Monoclinic NaAuP2 from first principles

This crystal was built from LiAuP2 (Cm) by replacing Li by Na.

PBEsol: plane-wave DFT (Quantum ESPRESSO), gave the structure
HSE06: hybrid DFT (VASP), at the PBEsol geometry
MACE-MPA-0: machine-learned potential, relaxed for itself
r2SCAN: meta-GGA DFT (VASP), relaxed for itself

Computing times, on virtual CPUs of a shared Intel Xeon server
Method | k-points | One run
PBEsol (Quantum ESPRESSO) | 9×7×9 | 4.8 min on 4 CPUs
r2SCAN (VASP) | 9×7×9 | not given
TM (VASP) | 9×7×9 | not given
B3PW91 (VASP) | 5×4×5 | not given
HSE06 (VASP) | 5×4×5 | not given
MACE-MPA-0 | n/a | under 1 s on 1 CPU
One run is the wall time to compute the 4-atom cell from scratch, at fixed geometry with those k-points, plus any analysis of its bands, orbitals and charges, which differs between methods.

The cell's proportions changed by 30% as it relaxed. The formation energy's elemental references include orthorhombic P.

data_NaAuP2
_symmetry_space_group_name_H-M 'Cm'
_symmetry_Int_Tables_number 8
_cell_length_a 10.788
_cell_length_b 3.294
_cell_length_c 5.669
_cell_angle_alpha 90
_cell_angle_beta 116.04
_cell_angle_gamma 90
loop_
_atom_site_label
_atom_site_fract_x
_atom_site_fract_y
_atom_site_fract_z
Na1 0.9991 0 0.9883
P1 0.8723 0 0.3345
P2 0.508 0 0.5759
Au1 0.693 0 0.4631

Band gap (eV): PBEsol gives 0.04, HSE06 gives 0.65, r2SCAN gives 0.30
Formation energy (eV/atom): PBEsol gives −0.241, MACE-MPA-0 gives −0.289, r2SCAN gives −0.349
Volume per atom (Å³): PBEsol gives 22.62, MACE-MPA-0 gives 23.58, r2SCAN gives 22.97
Bulk modulus (GPa): PBEsol gives 35, MACE-MPA-0 gives 38
Harmonic-mean electron mass (m_e): r2SCAN gives 0.264
Harmonic-mean hole mass (m_e): r2SCAN gives 0.33

The hybrid B3PW91 in the program VASP disagrees on the band gap, giving 1.00 eV. Local-orbital PBEsol+D3(BJ) in the program SIESTA disagrees on the volume per atom, giving 20.76 Å³.

At 0 K, MACE-MPA-0 finds no imaginary vibration in a supercell of 64 atoms.